Crystal record: MgCd3Zn4S8 (R3m)

This crystal was built from MgCd3Zn4Te8 (R3m; itself made from CdZnTe2 by substitution) by replacing Te by S.

Method
HSE06: hybrid DFT (VASP), gave the structure
r2SCAN: meta-GGA DFT (VASP), relaxed for itself
PET-MAD-S 1.6: machine-learned potential, relaxed for itself

Computing times, on virtual CPUs of a shared Intel Xeon server
Method | k-points | One run
HSE06 (VASP) | 2×2×2 | not given
r2SCAN (VASP) | 3×3×3 | not given
TASK (GPAW) | 3×3×3 | 8.2 min on 2 CPUs
revPBE0 (VASP) | 2×2×2 | not given
PET-MAD-S 1.6 | n/a | under 1 s on 1 CPU
One run is the wall time to compute the 16-atom cell from scratch, at fixed geometry with those k-points, plus any analysis of its bands, orbitals and charges, which differs between methods. Semilocal runs correct the energies, forces and stresses of HSE06 (VASP) for a coarse k-mesh, and a single run's time leaves them out.

The formation energy's elemental references include the S8 molecule. The HSE06 k-mesh is coarse, which can put its gap about 0.05 eV off.

Structure
The crystal is trigonal, R3m (No. 160, hexagonal axes), with a = 7.937 Å, c = 19.627 Å. Its sites are Mg 3a (0, 0, 0.4991); Zn 9b (0.1663, 0.3326, 0.3333), 3a (0, 0, 0.0002); Cd 9b (0.3316, 0.1658, 0.1654); S 9b (0.3332, 0.1666, 0.0363), 9b (0.1715, 0.3431, 0.2139), 3a (0, 0, 0.3726), 3a (0, 0, 0.8817).

Properties
Property | HSE06 | r2SCAN | PET-MAD-S 1.6
Band gap (eV) | 2.74 | 2.13 | n/a
Formation energy (eV/atom) | −0.918 | −0.965 | −1.003
Volume per atom (Å³) | 22.31 | 22.05 | 22.03
Bulk modulus (GPa) | n/a | n/a | 65
Harmonic-mean electron mass (m_e) | 0.194 | 0.188 | n/a
Harmonic-mean hole mass (m_e) | 0.46 | 0.45 | n/a

In HSE06 the gap is direct; the valence edge is mainly S p; the conduction edge is mainly S s and Zn s. revPBE0 typically makes a semiconductor's gap 0.6 eV too wide. The hybrid revPBE0 in the program VASP disagrees on the band gap, giving 3.53 eV.

Stability
At 0 K, PET-MAD-S 1.6 finds no imaginary vibration at the zone centre.